Relaxed structures: SrScCuTe3

Films of SrScCuTe3 with (010) faces were cut to different thicknesses. Each has the bulk's composition, and bare surfaces. Indices refer to the conventional cell of the ordered crystal (P21/m). The in-plane lattice was held at the bulk's, and all atoms relaxed.

SrScCuTe3 (P21/m), relaxed in HSE06:
{"group": "P2_1/m", "cell": {"a": 8.807, "b": 4.257, "c": 9.6, "beta": 104.83}, "sites": [["Cu", "2e", 0.0751, 0.75, 0.5804], ["Sc", "2e", 0.3253, 0.25, 0.8386], ["Sr", "2e", 0.1923, 0.75, 0.2513], ["Te", "2e", 0.1063, 0.75, 0.8665], ["Te", "2e", 0.2371, 0.25, 0.5278], ["Te", "2e", 0.4424, 0.25, 0.1566]]}

The (010) surface of SrScCuTe3 (P21/m), 4.2 Å film, relaxed in HSE06:
12
Lattice="9.6001 -0.004 0 -2.2507 8.5148 0 0 0 15.0948" pbc="T T F"
Te -0.578 3.369 5.776
Te -0.79 7.865 5.793
Cu 1.546 8.286 6.819
Te 4.57 2.259 7.246
Sc 0.109 5.675 7.195
Sr 5.98 6.703 7.241
Te 2.78 6.251 7.849
Sr 1.369 1.808 7.854
Sc 7.24 2.836 7.899
Cu 5.804 0.224 8.276
Te 8.139 0.646 9.302
Te 7.928 5.142 9.318

The (010) surface of SrScCuTe3 (P21/m), 4.2 Å film, relaxed in PBEsol:
12
Lattice="9.4732 0.0001 0 -2.2173 8.3645 0 0 0 15.0948" pbc="T T F"
Te -0.58 3.29 5.778
Te -0.745 7.781 5.806
Cu 1.511 8.139 6.897
Te 4.486 2.24 7.233
Sc 0.116 5.578 7.192
Sr 5.922 6.567 7.183
Sr 1.333 1.797 7.912
Sc 7.14 2.787 7.903
Te 2.77 6.125 7.861
Cu 5.745 0.226 8.198
Te 8.001 0.583 9.289
Te 7.836 5.075 9.317

The (010) surface of SrScCuTe3 (P21/m), 4.2 Å film, relaxed in r2SCAN:
12
Lattice="9.5909 -0.0038 0 -2.2482 8.5576 0 0 0 15.0948" pbc="T T F"
Te -0.538 3.386 5.786
Te -0.746 7.908 5.81
Cu 1.539 8.316 6.89
Te 4.557 2.251 7.194
Sc 0.119 5.701 7.219
Sr 5.973 6.755 7.208
Sr 1.37 1.798 7.886
Sc 7.223 2.852 7.876
Te 2.785 6.303 7.901
Cu 5.804 0.238 8.205
Te 8.088 0.646 9.285
Te 7.88 5.168 9.309

The (010) surface of SrScCuTe3 (P21/m), 4.2 Å film, relaxed in r2SCAN+rVV10:
12
Lattice="9.5404 0.0027 0 -2.2308 8.47 0 0 0 15.0948" pbc="T T F"
Te -0.551 3.333 5.782
Te -0.739 7.856 5.802
Cu 1.538 8.238 6.888
Te 4.529 2.254 7.203
Sc 0.119 5.645 7.202
Sr 5.949 6.676 7.172
Sr 1.361 1.796 7.923
Sc 7.19 2.828 7.893
Te 2.78 6.219 7.892
Cu 5.772 0.235 8.207
Te 8.049 0.617 9.292
Te 7.861 5.139 9.312

The (010) surface of SrScCuTe3 (P21/m), 6.3 Å film, relaxed in HSE06:
18
Lattice="9.6001 -0.004 0 -2.2507 8.5148 0 0 0 17.1895" pbc="T T F"
Te 5.398 1.199 5.834
Te 0.276 3.849 6.345
Sr 5.352 7.23 6.425
Te -0.858 7.721 6.471
Sc 7.419 2.853 6.835
Cu 1.605 7.985 7.021
Cu 5.604 0.594 8.595
Te 8.256 0.877 8.595
Sr 1.721 1.82 8.595
Te 6.446 4.851 8.595
Sc -0.189 5.863 8.595
Te 2.826 6.324 8.595
Cu 1.605 7.985 10.168
Sc 7.419 2.853 10.355
Te -0.858 7.721 10.718
Te 0.276 3.849 10.844
Sr 5.352 7.23 10.764
Te 5.398 1.199 11.355

The (010) surface of SrScCuTe3 (P21/m), 6.3 Å film, relaxed in PBEsol:
18
Lattice="9.4732 0.0001 0 -2.2173 8.3645 0 0 0 17.1895" pbc="T T F"
Te 5.237 1.166 5.959
Te 0.285 3.776 6.346
Sr 5.247 7.091 6.448
Te -0.825 7.608 6.492
Sc 7.309 2.806 6.877
Cu 1.56 7.841 7.238
Cu 5.565 0.657 8.595
Te 8.21 0.832 8.595
Sr 1.788 1.86 8.595
Te 6.379 4.82 8.595
Sc -0.161 5.748 8.595
Te 2.841 6.098 8.595
Cu 1.56 7.841 9.951
Sc 7.309 2.806 10.312
Sr 5.247 7.091 10.742
Te -0.825 7.608 10.697
Te 0.285 3.776 10.843
Te 5.237 1.166 11.23

The (010) surface of SrScCuTe3 (P21/m), 6.3 Å film, relaxed in r2SCAN:
18
Lattice="9.5909 -0.0038 0 -2.2482 8.5576 0 0 0 17.1895" pbc="T T F"
Te 5.33 1.195 5.905
Te 0.272 3.845 6.325
Sr 5.346 7.263 6.434
Te -0.812 7.759 6.466
Sc 7.396 2.866 6.84
Cu 1.588 8.057 7.204
Cu 5.596 0.647 8.595
Te 8.247 0.88 8.595
Sr 1.754 1.847 8.595
Te 6.459 4.887 8.595
Sc -0.164 5.883 8.595
Te 2.854 6.304 8.595
Cu 1.588 8.057 9.986
Sc 7.396 2.866 10.35
Te -0.812 7.759 10.723
Sr 5.346 7.263 10.756
Te 0.272 3.845 10.865
Te 5.33 1.195 11.285

The (010) surface of SrScCuTe3 (P21/m), 6.3 Å film, relaxed in r2SCAN+rVV10:
18
Lattice="9.5404 0.0027 0 -2.2308 8.47 0 0 0 17.1895" pbc="T T F"
Te 5.271 1.208 5.928
Te 0.293 3.806 6.321
Sr 5.304 7.18 6.428
Te -0.812 7.687 6.469
Sc 7.369 2.842 6.843
Cu 1.581 7.961 7.219
Cu 5.567 0.667 8.595
Te 8.222 0.862 8.595
Sr 1.786 1.853 8.595
Te 6.431 4.851 8.595
Sc -0.162 5.819 8.595
Te 2.851 6.21 8.595
Cu 1.581 7.961 9.97
Sc 7.369 2.842 10.346
Te -0.812 7.687 10.721
Sr 5.304 7.18 10.761
Te 0.293 3.806 10.868
Te 5.271 1.208 11.261

The (010) surface of SrScCuTe3 (P21/m), 8.4 Å film, relaxed in HSE06:
24
Lattice="9.6001 -0.004 0 -2.2507 8.5148 0 0 0 19.2843" pbc="T T F"
Te 5.454 1.191 5.884
Te 0.245 3.616 6.174
Te -0.722 7.622 6.189
Sr 5.504 7.246 6.722
Cu 1.726 7.849 6.875
Sc 7.427 2.689 7.138
Sr 2 1.716 8.134
Sc -0.033 5.697 8.139
Cu 5.495 0.59 8.608
Te 6.735 4.847 8.696
Te 2.837 6.383 8.682
Te 8.13 0.852 9.052
Te -0.78 7.659 10.232
Te 4.513 2.128 10.603
Te 0.615 3.664 10.588
Cu 1.854 7.921 10.676
Sc 7.382 2.814 11.145
Sr 5.35 6.795 11.15
Sc -0.078 5.821 12.147
Cu 5.624 0.662 12.409
Sr 1.846 1.265 12.562
Te 8.071 0.889 13.095
Te 7.105 4.895 13.11
Te 1.895 7.32 13.4

The (010) surface of SrScCuTe3 (P21/m), 8.4 Å film, relaxed in PBEsol:
24
Lattice="9.4732 0.0001 0 -2.2173 8.3645 0 0 0 19.2843" pbc="T T F"
Te 5.25 1.195 6.017
Te 0.174 3.502 6.187
Te -0.705 7.477 6.203
Sr 5.417 7.122 6.764
Cu 1.673 7.67 7.009
Sc 7.27 2.632 7.248
Sr 2.075 1.72 8.082
Sc -0.022 5.566 8.147
Cu 5.408 0.551 8.662
Te 2.823 6.213 8.718
Te 6.63 4.809 8.768
Te 7.998 0.786 9.113
Te -0.742 7.579 10.171
Te 0.626 3.556 10.516
Te 4.433 2.152 10.566
Cu 1.847 7.814 10.622
Sc 7.278 2.798 11.138
Sr 5.181 6.644 11.202
Sc -0.014 5.732 12.036
Cu 5.583 0.695 12.275
Sr 1.839 1.242 12.52
Te 7.961 0.888 13.082
Te 7.082 4.863 13.097
Te 2.006 7.169 13.268

The (010) surface of SrScCuTe3 (P21/m), 8.4 Å film, relaxed in r2SCAN:
24
Lattice="9.5909 -0.0038 0 -2.2482 8.5576 0 0 0 19.2843" pbc="T T F"
Te 5.343 1.238 5.958
Te 0.2 3.606 6.168
Te -0.702 7.667 6.161
Sr 5.489 7.292 6.722
Cu 1.697 7.906 6.958
Sc 7.373 2.706 7.183
Sr 2.046 1.74 8.103
Sc -0.04 5.727 8.104
Cu 5.455 0.558 8.64
Te 6.713 4.901 8.703
Te 2.829 6.405 8.675
Te 8.079 0.837 9.068
Te -0.736 7.717 10.216
Te 4.514 2.149 10.609
Te 0.63 3.652 10.581
Cu 1.887 7.996 10.645
Sc 7.383 2.827 11.181
Sr 5.297 6.814 11.181
Sc -0.031 5.848 12.101
Cu 5.645 0.648 12.327
Sr 1.854 1.262 12.562
Te 8.045 0.887 13.123
Te 7.143 4.948 13.116
Te 1.999 7.315 13.326

The (010) surface of SrScCuTe3 (P21/m), 8.4 Å film, relaxed in r2SCAN+rVV10:
24
Lattice="9.5404 0.0027 0 -2.2308 8.47 0 0 0 19.2843" pbc="T T F"
Te 5.268 1.262 5.992
Te 0.202 3.568 6.165
Te -0.711 7.594 6.179
Sr 5.458 7.205 6.716
Cu 1.687 7.808 6.971
Sc 7.338 2.679 7.195
Sr 2.08 1.75 8.095
Sc -0.036 5.662 8.123
Cu 5.424 0.557 8.651
Te 6.678 4.858 8.729
Te 2.828 6.316 8.674
Te 8.035 0.81 9.073
Te -0.726 7.662 10.212
Te 4.482 2.157 10.61
Te 0.632 3.614 10.556
Cu 1.885 7.916 10.633
Sc 7.346 2.811 11.161
Sr 5.229 6.722 11.189
Sc -0.029 5.793 12.089
Cu 5.623 0.665 12.313
Sr 1.852 1.267 12.568
Te 8.021 0.878 13.106
Te 7.108 4.905 13.119
Te 2.042 7.21 13.293

The (010) surface of SrScCuTe3 (P21/m), 10.5 Å film, relaxed in HSE06:
30
Lattice="9.6001 -0.004 0 -2.2507 8.5148 0 0 0 21.3791" pbc="T T F"
Te 5.493 1.22 5.746
Te 0.377 3.749 6.314
Te -0.841 7.732 6.381
Sr 5.408 7.286 6.5
Cu 1.647 8.005 6.798
Sc 7.51 2.742 6.902
Sc -0.089 5.822 8.371
Sr 1.804 1.715 8.495
Te 6.632 4.835 8.498
Te 2.782 6.427 8.497
Cu 5.473 0.616 8.564
Te 8.141 0.886 8.849
Te 4.488 1.963 10.69
Sc 7.251 2.943 10.69
Te 0.381 3.904 10.69
Sr 5.19 6.783 10.69
Te -0.74 7.596 10.69
Cu 1.897 7.809 10.69
Te 8.141 0.886 12.53
Cu 5.473 0.616 12.815
Sr 1.804 1.715 12.884
Te 6.632 4.835 12.881
Te 2.782 6.427 12.882
Sc -0.089 5.822 13.008
Sc 7.51 2.742 14.477
Cu 1.647 8.005 14.582
Sr 5.408 7.286 14.879
Te -0.841 7.732 14.999
Te 0.377 3.749 15.065
Te 5.493 1.22 15.633

The (010) surface of SrScCuTe3 (P21/m), 10.5 Å film, relaxed in PBEsol:
30
Lattice="9.4732 0.0001 0 -2.2173 8.3645 0 0 0 21.3791" pbc="T T F"
Te 5.311 1.203 5.908
Te 0.38 3.692 6.347
Te -0.837 7.615 6.417
Sr 5.3 7.145 6.556
Sc 7.403 2.695 6.955
Cu 1.591 7.835 6.98
Sc -0.085 5.732 8.408
Sr 1.849 1.719 8.503
Te 6.536 4.768 8.53
Cu 5.422 0.594 8.628
Te 2.76 6.261 8.569
Te 8.067 0.851 8.871
Te 4.443 1.941 10.69
Sc 7.18 2.901 10.69
Te 0.416 3.833 10.69
Sr 5.141 6.682 10.69
Te -0.706 7.514 10.69
Cu 1.913 7.687 10.69
Te 8.067 0.851 12.508
Cu 5.422 0.594 12.751
Te 6.536 4.768 12.849
Te 2.76 6.261 12.81
Sr 1.849 1.719 12.876
Sc -0.085 5.732 12.971
Sc 7.403 2.695 14.424
Cu 1.591 7.835 14.4
Sr 5.3 7.145 14.823
Te 0.38 3.692 15.032
Te -0.837 7.615 14.962
Te 5.311 1.203 15.471

The (010) surface of SrScCuTe3 (P21/m), 10.5 Å film, relaxed in r2SCAN:
30
Lattice="9.5909 -0.0038 0 -2.2482 8.5576 0 0 0 21.3791" pbc="T T F"
Te 5.424 1.22 5.795
Te 0.364 3.752 6.301
Te -0.805 7.769 6.367
Sr 5.398 7.325 6.502
Sc 7.474 2.76 6.899
Cu 1.643 8.061 6.908
Sc -0.076 5.849 8.362
Sr 1.82 1.721 8.484
Te 6.62 4.864 8.493
Te 2.788 6.454 8.527
Cu 5.447 0.583 8.613
Te 8.109 0.896 8.838
Te 4.49 1.976 10.69
Sc 7.263 2.97 10.69
Te 0.406 3.914 10.69
Sr 5.229 6.837 10.69
Te -0.697 7.643 10.69
Cu 1.94 7.892 10.69
Te 8.109 0.896 12.541
Cu 5.447 0.583 12.766
Sr 1.82 1.721 12.895
Te 6.62 4.864 12.886
Te 2.788 6.454 12.852
Sc -0.076 5.849 13.018
Sc 7.474 2.76 14.48
Cu 1.643 8.061 14.471
Sr 5.398 7.325 14.878
Te -0.805 7.769 15.012
Te 0.364 3.752 15.078
Te 5.424 1.22 15.584

The (010) surface of SrScCuTe3 (P21/m), 10.5 Å film, relaxed in r2SCAN+rVV10:
30
Lattice="9.5404 0.0027 0 -2.2308 8.47 0 0 0 21.3791" pbc="T T F"
Te 5.357 1.236 5.841
Te 0.385 3.724 6.302
Te -0.815 7.699 6.377
Sr 5.352 7.235 6.504
Sc 7.452 2.736 6.905
Cu 1.627 7.961 6.935
Sc -0.079 5.793 8.376
Sr 1.844 1.726 8.485
Te 6.586 4.819 8.503
Te 2.781 6.366 8.543
Cu 5.425 0.588 8.622
Te 8.086 0.877 8.839
Te 4.468 1.977 10.69
Sc 7.234 2.933 10.69
Te 0.417 3.872 10.69
Sr 5.207 6.769 10.69
Te -0.696 7.585 10.69
Cu 1.937 7.811 10.69
Te 8.086 0.877 12.54
Cu 5.425 0.588 12.757
Te 2.781 6.366 12.836
Sr 1.844 1.726 12.894
Te 6.586 4.819 12.876
Sc -0.079 5.793 13.003
Cu 1.627 7.961 14.445
Sc 7.452 2.736 14.474
Sr 5.352 7.235 14.875
Te -0.815 7.699 15.002
Te 0.385 3.724 15.077
Te 5.357 1.236 15.538
